Relaxed structures: Pt3Au2Cu

The outermost plane of Au on both faces of a (100) film of Pt3Au2Cu was replaced by Ni, Ag or In. The film has 12 atoms in its cell. They relaxed, at the in-plane lattice that an earlier step gave it.

A (100) film of Pt3Au2Cu, about 9 Å thick (on the ordered crystal's own axes), relaxed in PBE (VASP):
12
Lattice="7.7882 0 0 0 2.8164 0 0 0 20.1695" pbc="T T F"
Au 7.606 0 6.447
Pt 3.979 0 6.694
Pt 1.923 1.408 7.824
Cu 5.877 1.408 7.934
Pt 7.767 0 9.284
Au 4.05 0 9.414
Au 1.955 1.408 10.756
Pt 6.026 1.408 10.885
Cu 0.127 0 12.236
Pt 4.082 0 12.346
Pt 2.025 1.408 13.476
Au 6.186 1.408 13.722

A (100) film of Pt3Au2Cu, about 9 Å thick (on the ordered crystal's own axes), with Ni for the outermost Au, spin-polarized, relaxed in PBE (VASP):
12
Lattice="7.7882 0 0 0 2.8164 0 0 0 20.2739" pbc="T T F"
Pt 3.944 0 6.813
Ni 7.768 0 6.819
Pt 1.872 1.408 7.804
Cu 5.895 1.408 7.828
Pt 7.679 0 9.277
Au 4.111 0 9.524
Au 1.894 1.408 10.75
Pt 6.113 1.408 10.997
Cu 0.109 0 12.446
Pt 4.132 0 12.47
Pt 2.061 1.408 13.461
Ni 6.025 1.408 13.455

A (100) film of Pt3Au2Cu, about 9 Å thick (on the ordered crystal's own axes), with Ag for the outermost Au, relaxed in PBE (VASP):
12
Lattice="7.7882 0 0 0 2.8164 0 0 0 20.2739" pbc="T T F"
Ag 7.643 0 6.469
Pt 3.98 0 6.78
Pt 1.925 1.408 7.88
Cu 5.872 1.408 7.982
Pt 7.736 0 9.292
Au 4.078 0 9.501
Au 1.927 1.408 10.773
Pt 6.057 1.408 10.982
Cu 0.133 0 12.291
Pt 4.08 0 12.394
Pt 2.025 1.408 13.494
Ag 6.15 1.408 13.804

A (100) film of Pt3Au2Cu, about 9 Å thick (on the ordered crystal's own axes), with In for the outermost Au, relaxed in PBE (VASP):
12
Lattice="7.7882 0 0 0 2.8164 0 0 0 20.2739" pbc="T T F"
In 7.736 0 6.387
Pt 4.018 0 6.814
Pt 1.94 1.408 7.859
Cu 5.869 1.408 7.987
Pt 7.717 0 9.278
Au 4.092 0 9.537
Au 1.912 1.408 10.737
Pt 6.075 1.408 10.996
Cu 0.136 0 12.287
Pt 4.064 0 12.415
Pt 1.986 1.408 13.46
In 6.057 1.408 13.887
